Relaxed structures: Au2CuIn

The crystal structure of Au2CuIn was changed from Pmmn to I-4m2, I4/mmm, P4/mmm or Fm-3m. The composition was held, and the atoms and the lattice relaxed within each structure's symmetry.

Au2CuIn (Pmmn), relaxed in PBEsol:
{"group": "Pmmn", "origin": 2, "cell": {"a": 4.566, "b": 5.722, "c": 5.086}, "sites": [["Au", "4e", 0.25, 0.5007, 0.1759], ["Cu", "2a", 0.25, 0.25, 0.7006], ["In", "2b", 0.25, 0.75, 0.6556]]}

Au2CuIn (I-4m2), relaxed in PBEsol:
{"group": "I-4m2", "cell": {"a": 3.985, "c": 8.332}, "sites": [["Au", "2a", 0, 0, 0], ["Au", "2d", 0, 0.5, 0.75], ["Cu", "2b", 0, 0, 0.5], ["In", "2c", 0, 0.5, 0.25]]}

Au2CuIn (I4/mmm), relaxed in PBEsol:
{"group": "I4/mmm", "cell": {"a": 4.166, "c": 7.644}, "sites": [["Au", "4d", 0, 0.5, 0.25], ["Cu", "2a", 0, 0, 0], ["In", "2b", 0, 0, 0.5]]}

Au2CuIn (P4/mmm), unstable to distortion according to a learned potential, relaxed in r2SCAN:
{"group": "P4/mmm", "cell": {"a": 3.198, "c": 6.679}, "sites": [["Au", "2g", 0, 0, 0.2187], ["Cu", "1c", 0.5, 0.5, 0], ["In", "1d", 0.5, 0.5, 0.5]]}

Au2CuIn (P4/mmm), unstable to distortion according to a learned potential, relaxed in PBEsol:
{"group": "P4/mmm", "cell": {"a": 3.17, "c": 6.641}, "sites": [["Au", "2g", 0, 0, 0.2187], ["Cu", "1c", 0.5, 0.5, 0], ["In", "1d", 0.5, 0.5, 0.5]]}

Au2CuIn (Fm-3m), unstable to distortion according to a learned potential, relaxed in PBEsol:
{"group": "Fm-3m", "cell": {"a": 6.43}, "sites": [["Au", "8c", 0.25, 0.25, 0.25], ["Cu", "4a", 0, 0, 0], ["In", "4b", 0, 0, 0.5]]}
